Relaxed structures: Nb2CoSi2

Films of Nb2CoSi2 were cut with (001) or (100) faces. Each has the bulk's composition, and bare surfaces. Indices refer to the conventional cell of the ordered crystal (C2/m). The in-plane lattice was held at the bulk's, and all atoms relaxed.

The (001) surface of Nb2CoSi2 (C2/m), 15.9 Å film, relaxed in r2SCAN:
20
Lattice="3.658 0 0 -1.829 4.8421 0 0 0 27.1971" pbc="T T F"
Si 1.829 2.712 6.478
Nb 0 0.85 6.645
Nb 0 3.725 8.093
Co 1.829 1.704 8.611
Si 0 0.604 9.13
Si 1.829 3.299 10.148
Co 0 2.225 10.679
Nb 1.829 0.178 11.047
Si 0 1.053 12.64
Nb 1.829 3.126 12.769
Nb 1.829 0.34 14.428
Si 0 2.414 14.558
Nb 1.829 3.288 16.15
Co 0 1.241 16.518
Si 1.829 0.168 17.049
Si 0 2.862 18.067
Co 1.829 1.762 18.587
Nb 1.829 4.584 19.104
Nb 0 2.616 20.552
Si 1.829 0.754 20.719

The (001) surface of Nb2CoSi2 (C2/m), 15.9 Å film, relaxed in PBEsol:
20
Lattice="3.6551 0 0 -1.8275 4.8069 0 0 0 27.1971" pbc="T T F"
Si 1.828 2.728 6.491
Nb 0 0.86 6.665
Nb 0 3.703 8.12
Co 1.828 1.697 8.604
Si 0 0.613 9.146
Si 1.828 3.276 10.161
Co 0 2.22 10.708
Nb 1.828 0.185 11.053
Si 0 1.029 12.647
Nb 1.828 3.104 12.773
Nb 1.828 0.337 14.424
Si 0 2.412 14.55
Nb 1.828 3.256 16.144
Co 0 1.221 16.489
Si 1.828 0.165 17.036
Si 0 2.828 18.051
Co 1.828 1.744 18.593
Nb 1.828 4.545 19.078
Nb 0 2.581 20.532
Si 1.828 0.713 20.706

The (001) surface of Nb2CoSi2 (C2/m), 15.9 Å film, relaxed in r2SCAN+rVV10:
20
Lattice="3.652 0 0 -1.826 4.8327 0 0 0 27.1971" pbc="T T F"
Si 1.826 2.711 6.485
Nb 0 0.847 6.653
Nb 0 3.715 8.105
Co 1.826 1.701 8.618
Si 0 0.603 9.137
Si 1.826 3.293 10.155
Co 0 2.221 10.684
Nb 1.826 0.179 11.051
Si 0 1.05 12.641
Nb 1.826 3.121 12.771
Nb 1.826 0.338 14.426
Si 0 2.41 14.556
Nb 1.826 3.281 16.146
Co 0 1.238 16.513
Si 1.826 0.167 17.042
Si 0 2.857 18.06
Co 1.826 1.759 18.579
Nb 1.826 4.577 19.092
Nb 0 2.613 20.544
Si 1.826 0.748 20.713

The (100) surface of Nb2CoSi2 (C2/m), 8.4 Å film, relaxed in r2SCAN:
20
Lattice="3.658 0 0 0 9.0891 0 0 0 21.1738" pbc="T T F"
Nb 0 1.75 6.617
Si 1.829 3.533 6.671
Si 1.829 0.006 7.313
Nb 0 4.546 8.139
Co 1.829 6.998 8.197
Co 0 9.015 8.605
Nb 1.829 2.15 9.001
Si 0 6.851 9.358
Si 0 3.404 10.536
Nb 1.829 5.203 10.507
Si 0 1.036 10.638
Nb 1.829 8.326 10.667
Si 0 6.679 11.816
Nb 1.829 2.29 12.172
Co 0 4.514 12.569
Co 1.829 6.531 12.977
Nb 0 8.983 13.035
Si 1.829 4.434 13.861
Si 1.829 0.908 14.502
Nb 0 2.69 14.556

The (100) surface of Nb2CoSi2 (C2/m), 8.4 Å film, relaxed in PBEsol:
20
Lattice="3.6551 0 0 0 9.0437 0 0 0 21.1738" pbc="T T F"
Nb 0 1.746 6.663
Si 1.828 3.524 6.696
Si 1.828 9.034 7.328
Nb 0 4.526 8.153
Co 1.828 6.921 8.192
Co 0 8.978 8.616
Nb 1.828 2.133 9.01
Si 0 6.817 9.366
Si 0 3.391 10.526
Nb 1.828 5.178 10.507
Si 0 1.028 10.648
Nb 1.828 8.284 10.667
Si 0 6.645 11.808
Nb 1.828 2.285 12.164
Co 0 4.484 12.558
Co 1.828 6.541 12.982
Nb 0 8.936 13.021
Si 1.828 4.427 13.846
Si 1.828 0.894 14.478
Nb 0 2.672 14.511

The (100) surface of Nb2CoSi2 (C2/m), 8.4 Å film, relaxed in r2SCAN+rVV10:
20
Lattice="3.652 0 0 0 9.0716 0 0 0 21.1738" pbc="T T F"
Nb 0 1.746 6.623
Si 1.826 3.532 6.671
Si 1.826 9.07 7.313
Nb 0 4.54 8.143
Co 1.826 6.975 8.196
Co 0 8.998 8.608
Nb 1.826 2.144 9.001
Si 0 6.839 9.361
Si 0 3.397 10.536
Nb 1.826 5.193 10.507
Si 0 1.035 10.638
Nb 1.826 8.311 10.667
Si 0 6.665 11.813
Nb 1.826 2.287 12.173
Co 0 4.505 12.566
Co 1.826 6.528 12.978
Nb 0 8.963 13.031
Si 1.826 4.433 13.861
Si 1.826 0.9 14.503
Nb 0 2.685 14.551
